MgCd4Hg3Te8 (P3m1)

MgCd4Hg3Te8 was built from MgCd4Hg3S8 (P3m1; itself made from CdS by substitution) by replacing S by Te.

r2SCAN: meta-GGA DFT (our DFT code), gave the structure
HSE06: hybrid DFT (our DFT code), at the r2SCAN geometry

Computing times, on virtual CPUs of a shared AMD EPYC server
Method | k-points | One run
r2SCAN (our DFT code) | 6×6×1 | 66 s on 2 CPUs
r2SCAN+D3(BJ) (our DFT code) | 6×6×1 | 49 s on 2 CPUs
HSE06 (our DFT code) | 4×4×1 | 67 s on 4 CPUs
HISS (our DFT code) | 4×4×1 | 65 s on 4 CPUs
One run is the wall time to compute the 16-atom cell from scratch, at fixed geometry with those k-points, plus any analysis of its bands, orbitals and charges, which differs between methods.

Spin-orbit coupling is left out of the properties listed below, though the crystal holds Hg and Te. For the thermal conductivity, force constants were fitted to randomly displaced supercells, with k-meshes of their own, for the phonons' Boltzmann equation with three-phonon, four-phonon and isotope scattering. The crystal is perfect, ordered and at its 0 K volume, and conduction and scattering by electrons are left out. With r2SCAN or PBEsol, half of about 90 measured crystals came within a fifth and nine in ten within a factor of 2, not counting the softest and most anharmonic, for which no value is given. Heat that tunnels between modes is added, by Wigner's formula. Where a gap was too narrow for Born charges, long-range dipole forces are left out, which in tests changed a value by up to about 10%. A random alloy can conduct several times less than an ordered one, and tens of times less if its masses differ widely. A learned potential lacks long-range dipole forces, and is typically 10 to 25% from DFT.

Property | Method and value
Band gap (eV) | r2SCAN gives 0.40, HSE06 gives 0.78
Formation energy (eV/atom) | r2SCAN gives −0.482
Volume per atom (Å³) | r2SCAN gives 35.20
Mean lattice thermal conductivity at 300 K (W/(m K)) | r2SCAN gives 1.39

In r2SCAN the gap is direct; the valence edge is mainly Te p. LDA in the program VASP disagrees on the band gap, giving 0.00 eV. Local-orbital LDA in the program CP2K disagrees on the band gap, giving 0.02 eV.

At 0 K, r2SCAN finds no imaginary vibration at the zone centre.

The crystal is trigonal (P3m1). Its primitive cell in POSCAR format:
MgCd4Hg3Te8
1.0
4.6315 0 0
-2.3158 4.011 0
0 0 30.317
Mg Te Cd Hg
1 8 4 3
Direct
0 0 0.1241
0 0 0.2169
0.6667 0.3333 0.096
0 0 0.4688
0.6667 0.3333 0.343
0 0 0.7193
0.6667 0.3333 0.594
0 0 0.9698
0.6667 0.3333 0.8446
0 0 0.6254
0.6667 0.3333 0.5
0 0 0.8759
0.6667 0.3333 0.7507
0.6667 0.3333 0.0019
0 0 0.3746
0.6667 0.3333 0.2491